Relaxed structures from a DFT study of Bi on Al's site in AlN (P63mc)

They can include metastable forms and reference structures, such as a clean host or a free molecule. Learned potentials proposed many of the starting structures, and made any amorphous part.

A periodic cell (Al31BiN32, charge +2), relaxed in r2SCAN:
64
Lattice="7.7677 2.6908 -4.9791 -1.5535 8.0724 -4.9791 7.7677 2.6908 4.9791" pbc="T T T"
N 4.662 9.884 -8.06
N 7.77 9.875 -8.055
Al 6.211 8.983 -7.467
N 4.674 6.27 -5.563
N 7.76 6.467 -5.637
N 3.142 8.959 -5.577
N 6.217 8.993 -5.576
N 9.325 8.99 -5.575
N 10.858 11.647 -5.576
Al 4.57 4.503 -4.956
Bi 7.774 4.482 -4.986
Al 3.113 7.172 -4.98
Al 6.151 7.245 -4.957
Al 9.372 7.243 -4.964
Al 4.671 9.861 -4.969
Al 7.771 9.855 -4.969
Al 10.868 9.87 -4.977
Al 12.396 12.479 -4.964
N 1.567 4.498 -3.083
N 4.665 4.482 -3.069
N 10.866 4.477 -3.075
N 3.111 7.172 -3.088
N 6.218 7.171 -3.07
N 9.304 7.165 -3.081
N 12.393 7.186 -3.082
N 4.656 9.846 -3.082
N 7.77 9.84 -3.081
N 10.872 9.868 -3.079
N 13.956 9.889 -3.084
N 7.767 4.484 -2.869
Al 3.1 3.586 -2.484
Al 1.569 6.284 -2.489
Al 4.655 6.281 -2.484
Al 10.859 6.273 -2.488
Al 3.109 8.951 -2.491
Al 6.212 8.973 -2.485
Al 9.332 8.966 -2.491
Al 12.421 8.974 -2.489
Al 10.883 11.653 -2.492
Al 6.151 3.556 -2.402
Al 9.383 3.551 -2.398
Al 7.762 6.349 -2.401
N 1.727 0.795 -0.66
N 13.816 6.19 -0.66
N 3.096 3.58 -0.582
N 4.648 6.284 -0.591
N 10.855 6.264 -0.596
N 9.347 8.944 -0.597
N 6.214 8.981 -0.584
N 6.202 3.593 -0.528
N 9.316 3.591 -0.525
N 7.756 6.284 -0.527
Al 3.204 1.806 0.019
Al 4.641 4.506 0.009
Al 7.76 4.487 0.038
Al 10.886 4.487 0.01
Al 6.183 7.181 0.007
Al 9.33 7.169 0.009
Al 7.804 9.775 0.019
N 10.898 4.495 1.898
N 7.765 4.486 1.971
Al 6.166 3.568 2.393
Al 9.366 3.562 2.392
Al 7.759 6.329 2.392

A periodic cell (Al31BiN32), relaxed in r2SCAN:
64
Lattice="7.7677 2.6908 -4.9791 -1.5535 8.0724 -4.9791 7.7677 2.6908 4.9791" pbc="T T T"
N 4.662 9.895 -8.076
N 7.78 9.881 -8.07
Al 6.214 8.993 -7.484
N 7.759 6.568 -5.724
N 4.675 6.27 -5.569
N 3.167 8.955 -5.583
N 6.209 9.024 -5.592
N 9.351 8.996 -5.585
N 10.867 11.62 -5.585
Al 3.119 7.168 -4.995
Al 6.19 7.246 -5.001
Al 9.333 7.228 -5.001
Al 7.785 9.837 -4.976
Al 4.669 9.858 -4.967
Al 10.879 9.863 -4.981
Al 12.389 12.521 -5.002
Bi 7.774 4.48 -4.921
N 1.585 4.5 -3.095
N 4.673 4.478 -3.09
N 10.869 4.467 -3.091
N 3.114 7.171 -3.101
N 6.225 7.168 -3.09
N 9.297 7.16 -3.097
N 12.378 7.199 -3.1
N 4.663 9.831 -3.095
N 7.77 9.821 -3.1
N 10.87 9.869 -3.083
N 13.936 9.899 -3.1
N 7.77 4.484 -2.556
Al 3.109 3.586 -2.495
Al 1.569 6.28 -2.498
Al 4.665 6.276 -2.513
Al 10.854 6.266 -2.506
Al 3.113 8.954 -2.498
Al 6.216 8.968 -2.495
Al 9.328 8.959 -2.496
Al 12.42 8.974 -2.489
Al 10.888 11.66 -2.496
Al 6.169 3.568 -2.376
Al 9.37 3.56 -2.37
Al 7.762 6.329 -2.376
N 1.822 0.742 -0.752
N 13.725 6.141 -0.746
N 3.088 3.575 -0.595
N 4.655 6.282 -0.615
N 10.824 6.255 -0.613
N 9.363 8.925 -0.604
N 6.215 8.993 -0.595
N 6.147 3.573 -0.492
N 9.372 3.558 -0.488
N 7.746 6.344 -0.492
Al 7.762 4.488 -0.085
Al 3.181 1.772 -0.022
Al 4.616 4.505 0.005
Al 10.909 4.485 0.003
Al 6.174 7.205 0.005
Al 9.332 7.171 0.012
Al 12.355 7.161 -0.022
Al 7.824 9.813 -0.022
N 7.764 4.487 1.893
N 10.916 4.505 1.878
Al 6.17 3.572 2.38
Al 9.363 3.564 2.376
Al 7.758 6.326 2.38

A periodic cell (Al31BiN32, charge -2), relaxed in r2SCAN:
64
Lattice="7.7677 2.6908 -4.9791 -1.5535 8.0724 -4.9791 7.7677 2.6908 4.9791" pbc="T T T"
N 4.649 9.901 -8.065
N 7.766 9.866 -8.065
Al 3.078 8.973 -7.452
Al 6.202 8.977 -7.467
N 0.419 8.716 -5.857
N 7.79 6.607 -5.785
N 4.622 6.289 -5.589
N 3.171 8.96 -5.57
N 6.203 8.977 -5.583
N 9.359 8.977 -5.587
N 10.879 11.607 -5.587
Al 4.683 4.494 -4.967
Al 6.205 7.138 -4.967
Al 3.086 7.176 -5
Al 9.324 7.2 -5.003
Al 4.671 9.827 -4.959
Al 7.779 9.811 -4.992
Al 10.866 9.86 -4.977
Al 12.4 12.525 -5.003
Bi 7.53 4.614 -4.706
N 1.582 4.498 -3.103
N 10.865 4.469 -3.085
N 3.096 7.17 -3.098
N 9.275 7.153 -3.086
N 12.367 7.202 -3.098
N 4.654 9.818 -3.103
N 7.747 9.794 -3.138
N 10.845 9.873 -3.085
N 13.918 9.888 -3.098
N 4.615 4.477 -3.031
N 6.189 7.203 -3.031
Al 3.075 3.572 -2.481
Al 1.554 6.267 -2.497
Al 4.644 6.277 -2.491
Al 10.851 6.268 -2.487
Al 3.108 8.957 -2.498
Al 6.203 8.989 -2.481
Al 9.293 8.976 -2.473
Al 12.396 8.976 -2.487
Al 9.339 3.567 -2.403
Al 6.126 3.575 -2.331
N 7.742 4.489 -2.278
Al 7.725 6.346 -2.329
N 13.703 6.078 -0.805
N 3.078 3.565 -0.585
N 4.648 6.274 -0.593
N 10.854 6.268 -0.604
N 9.353 8.901 -0.591
N 6.211 8.989 -0.584
N 6.104 3.534 -0.455
N 9.417 3.521 -0.499
N 7.749 6.383 -0.454
Al 7.766 4.474 -0.201
Al 3.115 1.742 -0.038
Al 4.599 4.485 0.018
Al 10.919 4.486 -0.013
Al 6.173 7.211 0.019
Al 9.352 7.169 0.02
Al 7.809 9.867 -0.039
N 7.764 4.475 1.824
N 10.917 4.522 1.841
Al 6.187 3.568 2.361
Al 9.361 3.554 2.375
Al 7.761 6.295 2.361

A periodic cell (Al31BiN32, charge -4), relaxed in r2SCAN:
64
Lattice="7.7677 2.6908 -4.9791 -1.5535 8.0724 -4.9791 7.7677 2.6908 4.9791" pbc="T T T"
N 7.805 9.814 -7.986
N 4.638 9.854 -7.998
Al 3.067 8.975 -7.412
Al 6.217 8.95 -7.427
N 7.748 6.79 -5.892
N 0.402 8.738 -5.926
N 4.637 6.291 -5.551
N 6.173 9.009 -5.557
N 3.117 8.971 -5.526
N 9.403 8.951 -5.524
N 10.931 11.594 -5.521
Al 9.267 7.104 -4.956
Al 3.079 7.191 -4.952
Al 6.238 7.156 -4.987
Al -0.03 7.256 -4.955
Al 4.638 9.84 -4.959
Al 7.8 9.785 -5
Al 12.463 12.64 -4.957
Al 10.888 9.856 -4.933
Bi 7.851 4.43 -4.478
N 1.616 4.488 -3.118
N 4.655 4.481 -3.052
N 3.113 7.174 -3.054
N 6.215 7.181 -3.053
N 12.358 7.246 -3.133
N 4.692 9.809 -3.119
N 7.758 9.789 -3.147
N 13.886 9.893 -3.131
N 10.94 4.481 -3.005
N 9.322 7.199 -3.018
N 10.848 9.881 -3.035
Al 3.099 3.575 -2.489
Al 4.667 6.275 -2.492
Al 6.223 8.981 -2.49
Al 12.401 8.985 -2.469
Al 6.175 3.558 -2.366
Al 9.373 3.558 -2.394
Al 1.576 6.221 -2.426
Al 7.774 6.321 -2.371
Al 10.896 6.287 -2.444
Al 3.171 8.982 -2.423
Al 9.295 8.999 -2.433
N 7.762 4.482 -2.16
N 13.519 6.034 -0.917
N 3.086 3.576 -0.599
N 4.658 6.28 -0.606
N 10.815 6.296 -0.574
N 6.214 8.99 -0.6
N 6.087 3.541 -0.457
N 9.451 3.514 -0.468
N 7.743 6.41 -0.461
N 9.323 8.96 -0.547
Al 7.767 4.484 -0.198
Al 3.024 1.778 0.025
Al 4.591 4.499 0
Al 10.963 4.499 -0.021
Al 6.167 7.227 0
Al 9.328 7.208 0.02
Al 12.457 7.163 -0.007
N 7.757 4.491 1.799
N 10.936 4.532 1.832
Al 9.356 3.567 2.304
Al 6.166 3.576 2.351
Al 7.753 6.325 2.352

A periodic cell (Al31BiN32, charge -3, atomic moments summing to 0.6 μB), relaxed in r2SCAN:
64
Lattice="7.7677 2.6908 -4.9791 -1.5535 8.0724 -4.9791 7.7677 2.6908 4.9791" pbc="T T T"
N 4.648 9.88 -8.028
N 7.798 9.854 -8.019
Al 6.212 8.982 -7.454
Al 3.089 8.982 -7.434
N 7.723 6.656 -5.828
N 4.64 6.287 -5.553
N 6.187 9.013 -5.574
N 9.371 8.932 -5.536
N 3.112 8.968 -5.545
N 10.907 11.583 -5.526
Al 0.003 7.193 -4.98
Al 3.09 7.191 -4.957
Al 6.21 7.194 -4.999
Al 4.638 9.842 -4.964
Al 7.798 9.796 -4.979
Al 12.427 12.615 -4.982
Al 9.277 7.092 -4.949
Al 10.874 9.84 -4.945
Bi 7.937 4.508 -4.553
N 1.593 4.497 -3.095
N 4.667 4.482 -3.071
N 3.117 7.174 -3.06
N 6.232 7.169 -3.069
N 12.363 7.243 -3.128
N 4.694 9.803 -3.12
N 7.768 9.798 -3.121
N 13.902 9.908 -3.114
N 10.941 4.48 -3.007
N 9.329 7.202 -3.015
N 10.857 9.884 -3.047
Al 3.103 3.584 -2.49
Al 4.673 6.273 -2.499
Al 6.224 8.974 -2.489
Al 12.407 8.985 -2.473
Al 6.182 3.572 -2.372
Al 9.394 3.573 -2.357
Al 1.577 6.247 -2.443
Al 10.898 6.285 -2.443
Al 3.167 8.979 -2.428
Al 9.316 8.989 -2.447
Al 7.79 6.332 -2.347
N 7.774 4.485 -2.188
N 1.875 0.691 -0.872
N 13.522 6.041 -0.897
N 3.096 3.583 -0.606
N 4.656 6.28 -0.61
N 10.799 6.283 -0.566
N 6.208 8.992 -0.595
N 9.337 8.957 -0.558
N 6.093 3.541 -0.466
N 9.44 3.515 -0.456
N 7.738 6.407 -0.452
Al 7.762 4.483 -0.192
Al 3.05 1.793 0.027
Al 4.599 4.5 0.002
Al 10.95 4.491 0.001
Al 6.16 7.224 0.01
Al 9.322 7.204 0.033
Al 12.419 7.153 -0.021
N 7.753 4.484 1.811
N 10.922 4.521 1.862
Al 9.341 3.569 2.332
Al 6.163 3.571 2.364
Al 7.743 6.308 2.362

A periodic cell (Al31BiN32, charge -1, atomic moments summing to 0.7 μB), relaxed in r2SCAN:
64
Lattice="7.7677 2.6908 -4.9791 -1.5535 8.0724 -4.9791 7.7677 2.6908 4.9791" pbc="T T T"
N 4.652 9.895 -8.082
N 7.772 9.884 -8.075
Al 6.201 8.994 -7.489
N 7.713 6.58 -5.776
N 4.648 6.275 -5.578
N 3.123 8.957 -5.584
N 6.188 9.021 -5.6
N 9.343 8.959 -5.582
N 10.872 11.606 -5.578
Al 3.099 7.175 -4.993
Al 6.173 7.233 -5.02
Al 9.305 7.163 -4.997
Al 7.781 9.814 -4.981
Al 4.638 9.851 -4.976
Al 10.865 9.85 -4.987
Al 12.39 12.556 -5.02
Bi 7.917 4.569 -4.793
N 1.576 4.499 -3.102
N 4.67 4.477 -3.104
N 10.889 4.464 -3.071
N 3.108 7.166 -3.098
N 6.229 7.155 -3.102
N 9.301 7.176 -3.077
N 12.368 7.207 -3.117
N 4.666 9.815 -3.116
N 7.763 9.805 -3.116
N 10.86 9.873 -3.088
N 13.915 9.904 -3.114
Al 3.104 3.587 -2.509
Al 1.561 6.27 -2.493
Al 4.663 6.267 -2.52
Al 10.86 6.269 -2.497
Al 3.126 8.956 -2.488
Al 6.21 8.963 -2.506
Al 9.321 8.967 -2.494
Al 12.408 8.973 -2.497
Al 10.873 11.664 -2.497
Al 6.167 3.569 -2.383
N 7.774 4.484 -2.358
Al 7.773 6.339 -2.35
Al 9.386 3.562 -2.349
N 1.797 0.705 -0.799
N 13.692 6.123 -0.806
N 3.092 3.582 -0.621
N 4.648 6.277 -0.624
N 10.817 6.259 -0.607
N 9.352 8.933 -0.603
N 6.2 8.983 -0.608
N 9.404 3.528 -0.475
N 6.109 3.551 -0.496
N 7.739 6.38 -0.476
Al 7.756 4.48 -0.193
Al 3.109 1.783 -0.019
Al 4.605 4.497 -0.003
Al 10.918 4.482 0.003
Al 12.387 7.149 -0.044
Al 6.159 7.208 0.001
Al 9.33 7.181 0.014
Al 7.8 9.809 -0.037
N 7.755 4.483 1.825
N 10.905 4.504 1.873
Al 9.333 3.561 2.345
Al 7.739 6.305 2.349
Al 6.175 3.572 2.371

A periodic cell (Al31BiN32, charge +1, atomic moments summing to 0.7 μB), relaxed in r2SCAN:
64
Lattice="7.7677 2.6908 -4.9791 -1.5535 8.0724 -4.9791 7.7677 2.6908 4.9791" pbc="T T T"
N 4.654 9.887 -8.064
N 7.766 9.874 -8.059
Al 6.204 8.984 -7.474
N 7.753 6.535 -5.675
N 4.668 6.267 -5.564
N 3.15 8.957 -5.578
N 6.203 9.009 -5.582
N 9.331 8.994 -5.579
N 10.851 11.628 -5.579
Bi 7.766 4.475 -4.974
Al 3.108 7.169 -4.988
Al 6.163 7.247 -4.973
Al 9.347 7.237 -4.977
Al 7.769 9.846 -4.975
Al 4.664 9.861 -4.968
Al 10.866 9.864 -4.976
Al 12.381 12.493 -4.977
N 1.567 4.495 -3.089
N 4.659 4.48 -3.076
N 10.862 4.472 -3.079
N 3.103 7.17 -3.095
N 6.21 7.17 -3.076
N 9.294 7.161 -3.085
N 12.381 7.19 -3.093
N 4.652 9.838 -3.089
N 7.762 9.83 -3.092
N 10.864 9.866 -3.078
N 13.939 9.889 -3.092
N 7.76 4.483 -2.758
Al 3.097 3.582 -2.488
Al 1.561 6.279 -2.493
Al 4.649 6.278 -2.496
Al 10.851 6.27 -2.494
Al 3.104 8.95 -2.492
Al 6.206 8.97 -2.488
Al 9.322 8.96 -2.493
Al 12.413 8.971 -2.488
Al 10.878 11.655 -2.492
Al 6.154 3.563 -2.393
Al 9.365 3.556 -2.393
Al 7.753 6.333 -2.395
N 1.789 0.755 -0.701
N 13.743 6.152 -0.697
N 3.086 3.576 -0.587
N 4.643 6.282 -0.601
N 10.828 6.258 -0.603
N 9.348 8.928 -0.6
N 6.207 8.984 -0.587
N 6.178 3.588 -0.513
N 9.325 3.579 -0.514
N 7.742 6.299 -0.514
Al 3.19 1.788 0.004
Al 4.624 4.504 0.005
Al 7.754 4.486 0.011
Al 10.886 4.483 0.003
Al 6.172 7.188 0.005
Al 9.319 7.164 0.01
Al 12.333 7.174 0.006
Al 7.809 9.788 0.004
N 10.898 4.497 1.886
N 7.756 4.484 1.952
Al 6.154 3.565 2.398
Al 9.362 3.558 2.394
Al 7.751 6.332 2.4

A periodic cell (Al31BiN32, charge -2), relaxed in r2SCAN:
64
Lattice="7.7677 2.6908 -4.9791 -1.5535 8.0724 -4.9791 7.7677 2.6908 4.9791" pbc="T T T"
N 4.673 9.88 -8.056
N 7.801 9.882 -8.049
Al 6.226 8.986 -7.47
Al 3.12 8.969 -7.447
N 7.716 6.575 -5.769
N 4.66 6.263 -5.554
N 3.131 8.951 -5.556
N 6.212 9.002 -5.586
N 9.367 8.912 -5.547
N 10.898 11.553 -5.533
Al 3.115 7.173 -4.962
Al 6.194 7.208 -5.001
Al 4.657 9.833 -4.97
Al 7.811 9.786 -4.963
Al 10.884 9.812 -4.954
Al 12.409 12.562 -5.002
Al 9.319 7.087 -4.949
Bi 8.046 4.597 -4.698
N 1.59 4.486 -3.074
N 4.694 4.467 -3.088
N 6.265 7.135 -3.079
N 3.134 7.157 -3.067
N 12.391 7.219 -3.125
N 4.712 9.782 -3.122
N 7.792 9.782 -3.102
N 10.884 9.866 -3.056
N 13.933 9.898 -3.097
N 10.955 4.46 -3.012
N 9.35 7.185 -3.021
Al 3.127 3.577 -2.492
Al 1.588 6.252 -2.457
Al 4.691 6.253 -2.503
Al 6.242 8.947 -2.49
Al 9.351 8.964 -2.454
Al 12.43 8.964 -2.474
Al 6.209 3.566 -2.388
Al 10.917 6.265 -2.444
Al 3.18 8.958 -2.436
Al 9.431 3.569 -2.322
N 7.81 4.478 -2.27
Al 7.823 6.331 -2.322
N 13.551 6.017 -0.874
N 1.845 0.664 -0.807
N 3.13 3.576 -0.616
N 4.675 6.264 -0.611
N 10.807 6.253 -0.561
N 9.369 8.925 -0.564
N 6.22 8.971 -0.591
N 6.128 3.531 -0.485
N 9.442 3.502 -0.445
N 7.752 6.378 -0.447
Al 7.779 4.463 -0.188
Al 3.089 1.788 0.028
Al 4.631 4.483 0.001
Al 10.956 4.468 0.021
Al 12.417 7.123 -0.03
Al 6.173 7.2 0.022
Al 9.338 7.175 0.046
Al 7.813 9.805 -0.016
N 7.772 4.463 1.833
N 10.926 4.496 1.889
Al 6.182 3.546 2.382
Al 9.351 3.544 2.357
Al 7.753 6.282 2.374

A periodic cell (Al31BiN32, charge -2, atomic moments summing to 1.3 μB), relaxed in r2SCAN:
64
Lattice="7.7677 2.6908 -4.9791 -1.5535 8.0724 -4.9791 7.7677 2.6908 4.9791" pbc="T T T"
N 7.808 9.841 -8.029
N 4.668 9.864 -8.034
Al 6.23 8.961 -7.454
Al 3.116 8.954 -7.443
N 7.771 6.611 -5.799
N 4.668 6.267 -5.556
N 3.155 8.941 -5.554
N 6.215 8.992 -5.569
N 9.388 8.952 -5.554
N 10.919 11.6 -5.553
Al 9.317 7.147 -4.983
Al 0.034 7.167 -4.984
Al 3.117 7.162 -4.969
Al 6.235 7.174 -4.993
Al 4.67 9.823 -4.952
Al 7.811 9.794 -4.969
Al 10.899 9.845 -4.959
Al 12.446 12.566 -4.982
Bi 7.806 4.456 -4.627
N 1.617 4.482 -3.098
N 4.681 4.461 -3.064
N 10.912 4.453 -3.051
N 3.132 7.154 -3.072
N 6.24 7.159 -3.065
N 9.321 7.159 -3.056
N 12.385 7.199 -3.103
N 4.69 9.802 -3.097
N 7.783 9.79 -3.107
N 10.879 9.857 -3.061
N 13.933 9.881 -3.102
Al 3.12 3.564 -2.483
Al 1.59 6.24 -2.463
Al 4.687 6.256 -2.494
Al 10.884 6.258 -2.474
Al 3.154 8.947 -2.462
Al 6.235 8.958 -2.483
Al 9.332 8.958 -2.466
Al 12.431 8.96 -2.473
Al 6.181 3.545 -2.342
Al 9.394 3.539 -2.349
Al 7.782 6.317 -2.343
N 7.787 4.466 -2.231
N 1.872 0.706 -0.832
N 13.688 6.098 -0.823
N 3.106 3.561 -0.591
N 4.675 6.263 -0.6
N 10.849 6.257 -0.589
N 9.363 8.932 -0.577
N 6.231 8.972 -0.59
N 6.118 3.525 -0.455
N 9.45 3.508 -0.458
N 7.767 6.382 -0.455
Al 7.784 4.468 -0.187
Al 3.126 1.758 -0.006
Al 4.619 4.482 0.017
Al 10.955 4.474 0.011
Al 12.434 7.147 -0.013
Al 6.189 7.202 0.018
Al 9.357 7.179 0.026
N 7.781 4.471 1.819
N 10.942 4.499 1.872
Al 6.202 3.565 2.369
Al 9.363 3.557 2.356
Al 7.776 6.291 2.371

A periodic cell (Al77BiN78, charge +2), relaxed in r2SCAN:
156
Lattice="10.8748 2.6908 4.9791 6.2141 5.3816 -9.9581 -1.5535 8.0724 9.9581" pbc="T T T"
Al 7.832 6.242 -7.376
N 10.865 6.276 -5.554
N 4.658 6.274 -5.518
N 7.773 6.276 -5.515
Al 12.412 7.167 -4.961
Al 4.666 4.475 -4.944
Al 7.767 4.477 -4.936
Al 6.215 7.175 -4.933
Al 9.329 7.178 -4.937
N 4.665 4.483 -3.053
N 12.429 7.175 -3.062
N 15.537 7.183 -3.07
N 7.774 9.86 -3.057
N 10.877 9.866 -3.07
N 13.989 9.863 -3.072
N 7.773 4.478 -3.045
N 6.218 7.174 -3.049
N 9.331 7.173 -3.047
Al 3.114 3.588 -2.486
Al 6.216 3.581 -2.472
Al 4.664 6.28 -2.469
Al 7.772 6.277 -2.471
Al 10.88 6.272 -2.464
Al 13.976 6.269 -2.476
Al 6.218 8.968 -2.469
Al 9.328 8.968 -2.471
Al 12.418 8.967 -2.474
Al 15.471 8.932 -2.399
N 3.099 3.581 -0.577
N 6.209 3.579 -0.576
N 4.659 6.28 -0.573
N 7.765 6.281 -0.576
N 10.883 6.277 -0.554
N 13.994 6.282 -0.583
N 6.216 8.972 -0.571
N 9.333 8.968 -0.577
N 12.437 8.976 -0.581
N 7.794 11.638 -0.584
N 4.663 11.673 -0.577
N 10.887 11.655 -0.583
N 13.991 11.656 -0.576
Al 3.209 1.807 0.026
Al 4.668 4.491 0.01
Al 7.754 4.49 -0.007
Al 10.881 4.48 0.005
Al 1.617 4.562 0.024
Al 3.119 7.195 0.013
Al 6.213 7.177 0.012
Al 9.315 7.181 -0.005
Al 12.447 7.186 -0.004
Al 7.78 9.848 0.013
Al 4.664 9.86 0.014
Al 10.881 9.867 0.013
Al 13.977 9.872 0.035
Al 6.253 12.464 0.028
Al 9.342 12.545 0.012
Al 12.433 12.55 0.012
N 3.103 1.789 1.91
N 1.546 4.48 1.907
N 4.647 4.482 1.907
N 7.744 4.491 1.893
N 3.11 7.177 1.908
N 6.209 7.179 1.911
N 9.303 7.189 1.895
N 12.448 7.19 1.895
N 4.661 9.875 1.91
N 7.762 9.871 1.91
N 10.875 9.864 1.912
N 13.987 9.872 1.924
N 12.427 12.549 1.911
N 6.214 12.565 1.912
N 9.32 12.557 1.911
N 15.537 12.556 1.927
N 10.877 4.484 1.957
N 0 1.794 2.101
Al 9.277 3.563 2.388
Al 10.875 6.33 2.388
Al 3.106 3.588 2.512
Al 6.196 3.585 2.491
Al 1.562 6.29 2.504
Al 4.66 6.279 2.499
Al 7.758 6.283 2.487
Al 3.112 8.97 2.5
Al 6.212 8.971 2.501
Al 9.316 8.984 2.492
Al 12.434 8.985 2.495
Al 4.661 11.657 2.515
Al 7.777 11.655 2.51
Al 10.874 11.658 2.5
Al 13.981 11.663 2.509
Al 9.333 14.343 2.509
Al 12.421 14.335 2.492
N 9.152 3.49 4.322
N 10.874 6.475 4.322
N -0.001 3.592 4.438
N 3.094 3.58 4.404
N 6.18 3.577 4.393
N 1.564 6.269 4.396
N 4.662 6.273 4.398
N 7.775 6.273 4.397
N 3.117 8.966 4.395
N 6.218 8.972 4.401
N 9.311 9.002 4.395
N 12.434 9.003 4.396
N 4.664 11.665 4.408
N 7.761 11.672 4.406
N 10.865 11.663 4.401
N 13.981 11.674 4.407
N 12.403 14.331 4.395
Al 1.56 4.487 5.013
Al 4.637 4.485 4.992
Al 7.668 4.501 5.003
Bi 10.877 4.484 4.962
Al 3.113 7.175 4.987
Al 6.203 7.181 4.986
Al 9.256 7.252 5.003
Al 1.573 9.869 4.97
Al 4.665 9.866 4.989
Al 7.756 9.886 4.995
Al 10.871 9.882 4.995
Al 12.414 12.541 4.996
Al 9.317 12.558 5.002
Al 13.947 15.155 5.005
N 0.008 7.152 6.872
N 3.112 7.173 6.886
N 6.222 7.17 6.883
N 9.327 7.172 6.886
N 1.579 9.873 6.87
N 4.672 9.866 6.886
N 7.77 9.869 6.894
N 10.879 9.866 6.895
N 9.324 12.554 6.903
N 12.428 12.553 6.895
Al 0.049 8.942 7.367
Al 1.569 6.267 7.474
Al 4.666 6.277 7.478
Al 7.765 6.281 7.49
Al 3.129 8.964 7.468
Al 6.218 8.964 7.476
Al 9.321 8.981 7.482
Al 7.773 11.659 7.495
Al 10.876 11.659 7.489
Al 10.874 6.354 7.558
N 0.172 8.87 9.301
N 3.141 8.956 9.37
N 6.223 8.959 9.373
N 9.328 8.957 9.375
N 7.769 11.656 9.406
N 10.881 11.654 9.4
Al 9.314 7.175 9.995
Al 7.773 9.846 9.952
Al 10.884 9.846 9.953
Al 4.685 9.859 9.968
N 7.766 9.844 11.852
N 4.661 9.865 11.868
Al 9.325 8.964 12.452

A periodic cell (Al77BiN78), relaxed in r2SCAN:
156
Lattice="10.8748 2.6908 4.9791 6.2141 5.3816 -9.9581 -1.5535 8.0724 9.9581" pbc="T T T"
N 6.213 7.181 -7.548
Al 7.811 6.259 -7.335
N 10.874 6.278 -5.55
N 4.604 6.253 -5.464
N 7.817 6.255 -5.461
Al 6.21 7.182 -5.036
Al 12.423 7.173 -4.967
Al 4.654 4.468 -4.93
Al 7.769 4.473 -4.925
Al 9.342 7.183 -4.927
N 6.214 7.181 -3.092
N 12.43 7.178 -3.064
N 15.533 7.192 -3.067
N 10.875 9.875 -3.067
N 13.987 9.862 -3.068
N 4.664 4.475 -3.041
N 7.77 4.472 -3.036
N 9.34 7.183 -3.038
N 7.782 9.87 -3.043
Al 3.105 3.587 -2.478
Al 6.214 3.578 -2.466
Al 4.667 6.287 -2.494
Al 7.761 6.287 -2.501
Al 10.883 6.276 -2.462
Al 13.983 6.277 -2.481
Al 6.214 8.966 -2.492
Al 9.331 8.976 -2.464
Al 12.422 8.974 -2.475
Al 15.489 8.949 -2.358
N 3.097 3.583 -0.572
N 6.21 3.585 -0.573
N 4.665 6.282 -0.586
N 7.761 6.288 -0.601
N 10.883 6.275 -0.561
N 13.988 6.277 -0.59
N 6.213 8.969 -0.584
N 9.331 8.965 -0.575
N 12.422 8.978 -0.58
N 7.807 11.614 -0.572
N 4.666 11.682 -0.571
N 10.885 11.658 -0.577
N 13.986 11.662 -0.574
Al 3.189 1.781 0.011
Al 4.658 4.491 0.007
Al 7.755 4.501 -0.012
Al 10.88 4.484 0.027
Al 1.578 4.559 0.01
Al 3.13 7.199 0.013
Al 6.213 7.178 0.006
Al 9.313 7.175 -0.011
Al 12.444 7.184 -0.004
Al 7.776 9.841 0.014
Al 4.669 9.878 0.011
Al 10.873 9.867 0.017
Al 6.271 12.503 0.013
Al 9.336 12.553 0.015
Al 12.432 12.557 0.014
Al 13.958 9.877 0.05
N 3.103 1.788 1.917
N 1.538 4.486 1.913
N 4.644 4.484 1.908
N 7.736 4.503 1.875
N 3.114 7.182 1.911
N 6.208 7.182 1.909
N 9.293 7.193 1.877
N 12.455 7.196 1.881
N 4.662 9.882 1.912
N 7.762 9.871 1.912
N 10.873 9.866 1.916
N 13.974 9.881 1.936
N 6.218 12.574 1.917
N 9.321 12.559 1.918
N 12.422 12.554 1.913
N 15.523 12.567 1.94
N 10.875 4.487 1.954
Al 9.265 3.563 2.426
Al 10.874 6.343 2.427
Al 3.093 3.587 2.504
Al 6.2 3.593 2.499
Al 1.562 6.287 2.5
Al 4.66 6.279 2.498
Al 7.762 6.283 2.488
Al 3.113 8.974 2.498
Al 6.211 8.975 2.499
Al 9.314 8.978 2.501
Al 12.43 8.979 2.512
Al 4.661 11.675 2.506
Al 7.769 11.66 2.508
Al 10.873 11.659 2.507
Al 13.976 11.67 2.518
Al 12.428 14.344 2.505
Al 9.328 14.352 2.51
N 9.045 3.436 4.267
N 10.872 6.593 4.269
N 3.084 3.586 4.406
N 6.148 3.586 4.399
N 1.569 6.284 4.396
N 4.66 6.282 4.399
N 7.771 6.277 4.398
N 3.116 8.972 4.393
N 6.212 8.975 4.4
N 9.292 9.024 4.4
N 12.453 9.025 4.408
N 4.66 11.669 4.409
N 7.76 11.673 4.407
N 10.863 11.658 4.405
N 13.988 11.678 4.414
N 12.397 14.304 4.404
N -0.007 3.655 4.493
Al 1.56 4.504 5.028
Al 4.627 4.491 4.994
Al 7.686 4.474 4.985
Bi 10.879 4.484 5.041
Al 3.113 7.185 4.992
Al 6.212 7.18 4.987
Al 9.29 7.25 4.983
Al 1.565 9.87 4.97
Al 4.661 9.871 4.989
Al 7.751 9.891 4.996
Al 10.871 9.873 4.992
Al 12.415 12.535 5
Al 9.316 12.559 4.999
Al 13.933 15.194 4.988
N 0.005 7.147 6.858
N 3.11 7.181 6.894
N 6.222 7.174 6.888
N 9.329 7.175 6.887
N 1.583 9.882 6.856
N 4.67 9.865 6.885
N 7.767 9.873 6.895
N 10.877 9.868 6.894
N 9.323 12.558 6.899
N 12.426 12.554 6.898
Al 0.056 8.941 7.406
Al 1.562 6.277 7.49
Al 4.665 6.283 7.483
Al 7.775 6.277 7.483
Al 3.12 8.974 7.482
Al 6.217 8.968 7.477
Al 9.32 8.975 7.477
Al 7.774 11.662 7.497
Al 10.873 11.66 7.489
Al 10.871 6.335 7.6
N 0.279 8.814 9.246
N 3.172 8.965 9.381
N 6.229 8.966 9.373
N 9.322 8.97 9.368
N 7.77 11.666 9.398
N 10.876 11.657 9.391
Al 9.303 7.196 10.01
Al 4.694 9.869 9.977
Al 7.775 9.86 9.954
Al 10.88 9.852 9.952
N 7.768 9.84 11.84
N 4.667 9.87 11.876
Al 9.324 8.978 12.46
